Relaxed structures: Cu2HgSnSSe3

In Cu2HgSnSSe3, one Se atom in 12 (site 1 of 2) was replaced by Cl, As or Bi. All runs used one cell of 32 atoms, in which the atoms and the lattice relaxed.

Cl substituting for Se (site 1 of 2) in Cu2HgSnSSe3 (Cm), 1 in 12, relaxed in r2SCAN:
32
Lattice="0 8.1918 0 8.1529 4.0959 -5.6412 -8.2989 -4.0959 -5.7573" pbc="T T T"
S -0.173 0 -10.19
Se -0.089 4.096 -10.221
Sn -2.118 0 -8.652
Hg -2.316 4.096 -8.701
Sn 1.906 4.096 -8.596
Hg 1.889 8.192 -8.632
Se -6.179 -2.083 -6.99
Se -2.137 2.013 -7.032
Se -6.179 2.083 -6.99
Se 2.03 2.094 -6.965
Se 2.03 6.097 -6.965
Se -2.137 6.179 -7.032
Se 6.192 6.205 -6.949
Se 6.192 10.178 -6.949
Cu -0.081 2.288 -5.831
Cu -0.081 5.903 -5.831
Cu -8.217 -2.158 -5.731
Cu -4.157 -1.941 -5.696
Cu -4.157 1.941 -5.696
Cu -8.217 2.158 -5.731
Cu 4.11 6.253 -5.677
Cu 4.11 10.131 -5.677
Cl -0.223 0 -4.706
Se -4.058 4.096 -4.55
S -4.291 0 -4.518
S -0.06 4.096 -4.488
Se 4.167 4.096 -4.526
S 3.991 8.192 -4.528
Sn -2.01 4.096 -2.972
Hg 2.031 4.096 -2.878
Sn 1.986 8.192 -2.949
Hg -2.472 0 -2.79

Cl substituting for Se (site 1 of 2) in Cu2HgSnSSe3 (Cm), 1 in 12, relaxed in PBEsol:
32
Lattice="0 8.1201 0 8.0948 4.0601 -5.6126 -8.224 -4.0601 -5.7053" pbc="T T T"
Se -0.095 4.06 -10.176
S -0.141 0 -10.135
Sn -2.088 0 -8.586
Hg -2.262 4.06 -8.624
Hg 1.888 8.12 -8.578
Sn 1.902 4.06 -8.534
Se -6.134 -2.043 -6.928
Se -6.134 2.043 -6.928
Se -2.109 2.007 -6.95
Se 2.022 2.054 -6.896
Se -2.109 6.113 -6.95
Se 2.022 6.066 -6.896
Se 6.145 6.135 -6.89
Se 6.145 10.105 -6.89
Cu -0.064 2.234 -5.765
Cu -0.064 5.886 -5.765
Cu -8.153 -2.139 -5.682
Cu -4.122 -1.925 -5.658
Cu -4.122 1.925 -5.658
Cu -8.153 2.139 -5.682
Cu 4.084 6.196 -5.649
Cu 4.084 10.045 -5.649
Cl -0.184 0 -4.652
S -4.24 0 -4.505
Se -4.046 4.06 -4.54
S -0.046 4.06 -4.48
Se 4.12 4.06 -4.522
S 3.997 8.12 -4.514
Sn -1.996 4.06 -2.95
Hg 2.006 4.06 -2.894
Sn 2.003 8.12 -2.93
Hg -2.453 0 -2.781

As substituting for Se (site 1 of 2) in Cu2HgSnSSe3 (Cm), 1 in 12, relaxed in r2SCAN:
32
Lattice="0 8.1352 0 8.1709 4.0676 -5.7196 -8.2116 -4.0676 -5.6848" pbc="T T T"
Se 0.056 4.068 -10.273
S -0.101 0 -10.18
Hg -2.096 4.068 -8.711
Sn 2.103 4.068 -8.686
Sn -2.029 0 -8.632
Hg 2.014 8.135 -8.642
Se -6.161 -2.127 -6.969
Se -2.09 2.002 -7.003
Se -6.161 2.127 -6.969
Se 2.011 2.111 -7.005
Se 2.011 6.024 -7.005
Se -2.09 6.133 -7.003
Se 6.085 6.124 -6.999
Se 6.085 10.146 -6.999
Cu -4.121 -1.914 -5.673
Cu -4.121 1.914 -5.673
Cu -0.044 2.181 -5.702
Cu -0.044 5.955 -5.702
Cu 4.045 6.216 -5.696
Cu 4.045 10.055 -5.696
As 0.067 8.135 -4.741
S -4.137 0 -4.46
Se -4.017 4.068 -4.524
Se 4.148 4.068 -4.54
S 4.005 8.135 -4.486
S -0.069 4.068 -4.431
Hg -1.795 0 -3.036
Sn 1.993 8.135 -3.012
Sn -2.016 4.068 -2.88
Hg 2.054 4.068 -2.859
Cu -0.025 1.909 -0.018
Cu -0.025 6.226 -0.018

As substituting for Se (site 1 of 2) in Cu2HgSnSSe3 (Cm), 1 in 12, relaxed in PBEsol:
32
Lattice="0 8.0642 0 8.0971 4.0321 -5.6827 -8.1429 -4.0321 -5.6558" pbc="T T T"
Se 0.035 4.032 -10.233
S -0.08 0 -10.14
Hg -2.083 4.032 -8.659
Sn -2.011 0 -8.583
Sn 2.081 4.032 -8.633
Hg 1.985 8.064 -8.591
Se -6.109 -2.092 -6.915
Se -2.076 2.003 -6.941
Se -6.109 2.092 -6.915
Se 1.991 2.075 -6.941
Se 1.991 5.989 -6.941
Se 6.032 6.05 -6.937
Se -2.076 6.062 -6.941
Se 6.032 10.079 -6.937
Cu -0.048 2.175 -5.68
Cu -0.048 5.889 -5.68
Cu 4.01 6.161 -5.659
Cu 4.01 9.968 -5.659
Cu -4.088 -1.9 -5.639
Cu -4.088 1.9 -5.639
As 0.044 8.064 -4.736
S -4.078 0 -4.453
Se -4.001 4.032 -4.517
Se 4.096 4.032 -4.531
S 3.986 8.064 -4.472
S -0.047 4.032 -4.419
Hg -1.808 0 -3.019
Sn 1.965 8.064 -2.996
Sn -1.998 4.032 -2.863
Hg 2.028 4.032 -2.853
Cu -0.021 1.893 -0.018
Cu -0.021 6.171 -0.018

Bi substituting for Se (site 1 of 2) in Cu2HgSnSSe3 (Cm), 1 in 12, relaxed in r2SCAN:
32
Lattice="0 8.1861 0 8.2282 4.0931 -5.7388 -8.2826 -4.0931 -5.7229" pbc="T T T"
Se 0.078 4.093 -10.335
S -0.111 0 -10.227
Hg -2.098 4.093 -8.852
Sn 2.14 4.093 -8.768
Sn -2.05 0 -8.686
Hg 2.006 8.186 -8.683
Se -2.15 2.048 -7.08
Se 2.027 2.151 -7.058
Se 2.027 6.035 -7.058
Se -2.15 6.138 -7.08
Se -6.199 -2.146 -6.958
Se -6.199 2.146 -6.958
Se 6.114 6.181 -6.966
Se 6.114 10.191 -6.966
Cu -0.08 2.506 -5.917
Cu -0.08 5.68 -5.917
Cu -4.147 -1.945 -5.675
Cu -4.147 1.945 -5.675
Cu 8.207 6.006 -5.746
Cu 4.045 6.256 -5.688
Cu 4.045 10.117 -5.688
Cu 8.207 10.366 -5.746
Bi 0.003 8.186 -4.951
S -4.164 0 -4.507
Se -4.04 4.093 -4.517
Se 4.172 4.093 -4.54
S 4.034 8.186 -4.487
S -0.051 4.093 -4.357
Sn 2.05 8.186 -2.96
Hg -1.879 0 -2.949
Sn -2.052 4.093 -2.847
Hg 2.147 4.093 -2.784

Bi substituting for Se (site 1 of 2) in Cu2HgSnSSe3 (Cm), 1 in 12, relaxed in PBEsol:
32
Lattice="0 8.1137 0 8.1489 4.0568 -5.702 -8.2037 -4.0568 -5.6877" pbc="T T T"
Se 0.064 4.057 -10.293
S -0.086 0 -10.183
Hg -2.073 4.057 -8.786
Sn 2.129 4.057 -8.713
Sn -2.021 0 -8.625
Hg 1.971 8.114 -8.618
Se -2.132 2.051 -7.01
Se 2.005 2.117 -6.986
Se 2.005 5.996 -6.986
Se -2.132 6.063 -7.01
Se -6.143 -2.114 -6.902
Se -6.143 2.114 -6.902
Se 6.056 6.098 -6.909
Se 6.056 10.129 -6.909
Cu -0.079 2.514 -5.889
Cu -0.079 5.6 -5.889
Cu 8.129 5.955 -5.707
Cu 8.129 10.272 -5.707
Cu -4.113 -1.932 -5.639
Cu -4.113 1.932 -5.639
Cu 4.009 6.199 -5.65
Cu 4.009 10.029 -5.65
Bi -0.005 8.114 -4.963
S -4.09 0 -4.502
Se -4.027 4.057 -4.504
Se 4.122 4.057 -4.528
S 4.014 8.114 -4.474
S -0.028 4.057 -4.321
Sn 2.021 8.114 -2.951
Hg -1.883 0 -2.946
Sn -2.041 4.057 -2.823
Hg 2.124 4.057 -2.778
